Relaxed structures: GeSi2C2Sn

In GeSi2C2Sn, every Ge atom was replaced by Ti, Pt or Pb. Each began in the structure of GeSi2C2Sn, and the atoms and the lattice relaxed within its symmetry.

PbSi2C2Sn (P3m1), unstable to distortion according to a learned potential, relaxed in rev-vdW-DF2 (VASP):
{"group": "P3m1", "cell": {"a": 3.155, "c": 11.752}, "sites": [["C", "1b", "1/3", "2/3", 0.4032], ["C", "1c", "2/3", "1/3", 0.6149], ["Pb", "1a", 0, 0, 0.9049], ["Si", "1a", 0, 0, 0.6656], ["Si", "1c", "2/3", "1/3", 0.4511], ["Sn", "1b", "1/3", "2/3", 0.2103]]}
